Relaxed structures: Ta2CSi

One point defect at a time was put into Ta2CSi: C-on-Si antisite; Ta vacancy; Ta interstitial. The perfect cell has 32 atoms. Its lattice was held, and the atoms relaxed.

Ta2CSi (P63/mmc), relaxed in r2SCAN (VASP):
{"group": "P6_3/mmc", "cell": {"a": 3.225, "c": 12.219}, "sites": [["C", "2a", 0, 0, 0], ["Si", "2c", "1/3", "2/3", 0.25], ["Ta", "4f", "1/3", "2/3", 0.5972]]}

A neutral C-on-Si antisite in Ta2CSi (P63/mmc), 32-atom cell, relaxed in r2SCAN (VASP):
{"group": "P-6m2", "cell": {"a": 6.451, "c": 12.219}, "sites": [["C", "1a", 0, 0, 0], ["C", "2h", "1/3", "2/3", 0.241], ["C", "6n", 0.3313, 0.1657, 0.2454], ["Si", "1f", "2/3", "1/3", 0.5], ["Si", "3j", 0.5025, 0.005, 0], ["Si", "3k", 0.1679, 0.3357, 0.5], ["Ta", "2g", 0, 0, 0.3447], ["Ta", "2i", "2/3", "1/3", 0.1506], ["Ta", "6n", 0.0029, 0.5015, 0.3418], ["Ta", "6n", 0.1601, 0.3201, 0.1426]]}

A neutral C-on-Si antisite in Ta2CSi (P63/mmc), 32-atom cell, relaxed in PBEsol (GPAW):
{"group": "P-6m2", "cell": {"a": 6.379, "c": 12.322}, "sites": [["C", "1e", "2/3", "1/3", 0], ["C", "2g", 0, 0, 0.2402], ["C", "6n", 0.5012, 0.0023, 0.2452], ["Si", "1d", "1/3", "2/3", 0.5], ["Si", "3j", 0.1695, 0.339, 0], ["Si", "3k", 0.3298, 0.1649, 0.5], ["Ta", "2h", "1/3", "2/3", 0.1516], ["Ta", "2i", "2/3", "1/3", 0.3437], ["Ta", "6n", 0.1652, 0.3304, 0.3405], ["Ta", "6n", 0.3467, 0.1733, 0.1431]]}

A neutral Ta vacancy in Ta2CSi (P63/mmc), 32-atom cell, relaxed in r2SCAN (VASP):
{"group": "P3m1", "cell": {"a": 6.451, "c": 12.219}, "sites": [["C", "1b", "1/3", "2/3", 0.5035], ["C", "1b", "1/3", "2/3", 0.9994], ["C", "3d", 0.3398, 0.1699, 0.0005], ["C", "3d", 0.3401, 0.17, 0.5], ["Si", "1a", 0, 0, 0.2507], ["Si", "1c", "2/3", "1/3", 0.748], ["Si", "3d", 0.0124, 0.5062, 0.251], ["Si", "3d", 0.1532, 0.3064, 0.7465], ["Ta", "1a", 0, 0, 0.9066], ["Ta", "1c", "2/3", "1/3", 0.1006], ["Ta", "1c", "2/3", "1/3", 0.3941], ["Ta", "3d", 0.0015, 0.5007, 0.9029], ["Ta", "3d", 0.1627, 0.3254, 0.4069], ["Ta", "3d", 0.1664, 0.3329, 0.0966], ["Ta", "3d", 0.5027, 0.0055, 0.5958]]}

A neutral Ta vacancy in Ta2CSi (P63/mmc), 32-atom cell, relaxed in PBEsol (GPAW):
{"group": "P3m1", "cell": {"a": 6.379, "c": 12.322}, "sites": [["C", "1b", "1/3", "2/3", 0.503], ["C", "1b", "1/3", "2/3", 0.9993], ["C", "3d", 0.3363, 0.1682, 0.5013], ["C", "3d", 0.3388, 0.1694, 0.0004], ["Si", "1a", 0, 0, 0.2504], ["Si", "1c", "2/3", "1/3", 0.7482], ["Si", "3d", 0.0106, 0.5053, 0.2511], ["Si", "3d", 0.1525, 0.305, 0.7457], ["Ta", "1a", 0, 0, 0.9069], ["Ta", "1c", "2/3", "1/3", 0.0992], ["Ta", "1c", "2/3", "1/3", 0.3964], ["Ta", "3d", 0.0009, 0.5004, 0.9035], ["Ta", "3d", 0.1632, 0.3264, 0.4079], ["Ta", "3d", 0.1665, 0.3329, 0.0955], ["Ta", "3d", 0.5026, 0.0053, 0.5949]]}

A neutral Ta interstitial in Ta2CSi (P63/mmc), 32-atom cell, relaxed in r2SCAN (VASP):
{"group": "Amm2", "cell": {"a": 12.219, "b": 6.451, "c": 11.173}, "sites": [["C", "4c", 0.2605, 0, 0.0074], ["C", "4c", 0.2607, 0, 0.5134], ["C", "8f", 0.2584, 0.2477, 0.265], ["Si", "2b", 0.5, 0, 0.3456], ["Si", "2b", 0.5, 0, 0.8464], ["Si", "4d", 0, 0.2055, 0.2423], ["Si", "4d", 0, 0.2155, 0.9488], ["Si", "4e", 0.5, 0.2493, 0.5956], ["Ta", "2a", 0, 0, 0.5991], ["Ta", "4c", 0.1528, 0, 0.841], ["Ta", "4c", 0.1553, 0, 0.3517], ["Ta", "4c", 0.3541, 0, 0.6808], ["Ta", "4c", 0.3549, 0, 0.1811], ["Ta", "8f", 0.1727, 0.2459, 0.0952], ["Ta", "8f", 0.3539, 0.2491, 0.9277]]}

A neutral Ta interstitial in Ta2CSi (P63/mmc), 32-atom cell, relaxed in PBEsol (GPAW):
{"group": "Amm2", "cell": {"a": 12.322, "b": 6.379, "c": 11.048}, "sites": [["C", "4c", 0.2602, 0, 0.0073], ["C", "4c", 0.2606, 0, 0.5135], ["C", "8f", 0.2575, 0.2476, 0.265], ["Si", "2b", 0.5, 0, 0.3447], ["Si", "2b", 0.5, 0, 0.8464], ["Si", "4d", 0, 0.2014, 0.2414], ["Si", "4d", 0, 0.2107, 0.9498], ["Si", "4e", 0.5, 0.2494, 0.5961], ["Ta", "2a", 0, 0, 0.599], ["Ta", "4c", 0.1549, 0, 0.8412], ["Ta", "4c", 0.157, 0, 0.3518], ["Ta", "4c", 0.353, 0, 0.681], ["Ta", "4c", 0.3535, 0, 0.1804], ["Ta", "8f", 0.1723, 0.2462, 0.095], ["Ta", "8f", 0.3532, 0.2495, 0.9279]]}
